Relaxed structures: InGa3N4

In InGa3N4, every Ga atom was replaced by Al or Sc. Each began in the structure of InGa3N4, and the atoms and the lattice relaxed within its symmetry.

InAl3N4 (Pmn21), relaxed in PBEsol (VASP):
{"group": "Pmn2_1", "cell": {"a": 3.195, "b": 11.17, "c": 5.187}, "sites": [["Al", "2a", 0, 0.4539, 0.5044], ["Al", "2a", 0, 0.7973, 0.9983], ["Al", "2a", 0, 0.9659, 0.5027], ["In", "2a", 0, 0.2928, 0.0014], ["N", "2a", 0, 0.2882, 0.5855], ["N", "2a", 0, 0.4759, 0.1393], ["N", "2a", 0, 0.8112, 0.6388], ["N", "2a", 0, 0.9564, 0.1295]]}

InSc3N4 (Pmmn), relaxed in PBEsol (VASP):
{"group": "Pmmn", "origin": 2, "cell": {"a": 3.718, "b": 4.526, "c": 12.88}, "sites": [["In", "2a", 0.25, 0.25, 0.2929], ["N", "2a", 0.25, 0.25, 0.4651], ["N", "2a", 0.25, 0.25, 0.958], ["N", "2b", 0.25, 0.75, 0.2911], ["N", "2b", 0.25, 0.75, 0.7975], ["Sc", "2a", 0.25, 0.25, 0.7924], ["Sc", "2b", 0.25, 0.75, 0.4568], ["Sc", "2b", 0.25, 0.75, 0.9602]]}

InSc3N4 (Pmn21), held on the lattice of InGa3N4, relaxed in PBEsol (VASP):
{"group": "Pmn2_1", "cell": {"a": 3.256, "b": 11.363, "c": 5.317}, "sites": [["In", "2a", 0, 0.2928, 0.0002], ["N", "2a", 0, 0.2915, 0.6115], ["N", "2a", 0, 0.4626, 0.1271], ["N", "2a", 0, 0.7971, 0.6293], ["N", "2a", 0, 0.9589, 0.1228], ["Sc", "2a", 0, 0.4574, 0.5034], ["Sc", "2a", 0, 0.7934, 0.0048], ["Sc", "2a", 0, 0.9601, 0.5009]]}
